Relaxed structures: NbMoTe4

One point defect at a time was put into NbMoTe4: Te vacancy (next to 3 Nb); Te interstitial; Mo interstitial. The perfect cell has 24 atoms. Its lattice was held, and the atoms relaxed.

A neutral Te interstitial in NbMoTe4 (P-6m2), 24-atom cell, relaxed in rVV10:
{"group": "P3m1", "cell": {"a": 7.381, "c": 13.805}, "sites": [["Mo", "1c", "2/3", "1/3", 0.9842], ["Mo", "3d", 0.1636, 0.3272, 0.9817], ["Nb", "1c", "2/3", "1/3", 0.5076], ["Nb", "3d", 0.183, 0.3659, 0.5174], ["Te", "1a", 0, 0, 0.1152], ["Te", "1a", 0, 0, 0.852], ["Te", "1b", "1/3", "2/3", 0.3662], ["Te", "1b", "1/3", "2/3", 0.6606], ["Te", "1c", "2/3", "1/3", 0.2778], ["Te", "3d", 0.0083, 0.5042, 0.1085], ["Te", "3d", 0.2942, 0.1471, 0.3883], ["Te", "3d", 0.3369, 0.1685, 0.6425], ["Te", "3d", 0.5013, 0.0026, 0.8561]]}

A neutral Mo interstitial in NbMoTe4 (P-6m2), 24-atom cell, relaxed in rVV10:
{"group": "P-6m2", "cell": {"a": 7.381, "c": 13.805}, "sites": [["Mo", "1c", "1/3", "2/3", 0], ["Mo", "1f", "2/3", "1/3", 0.5], ["Mo", "3j", 0.3336, 0.1668, 0], ["Nb", "1d", "1/3", "2/3", 0.5], ["Nb", "3k", 0.2678, 0.1339, 0.5], ["Te", "2g", 0, 0, 0.3388], ["Te", "2i", "2/3", "1/3", 0.1294], ["Te", "6n", 0.1678, 0.3356, 0.1285], ["Te", "6n", 0.5002, 0.0003, 0.3678]]}
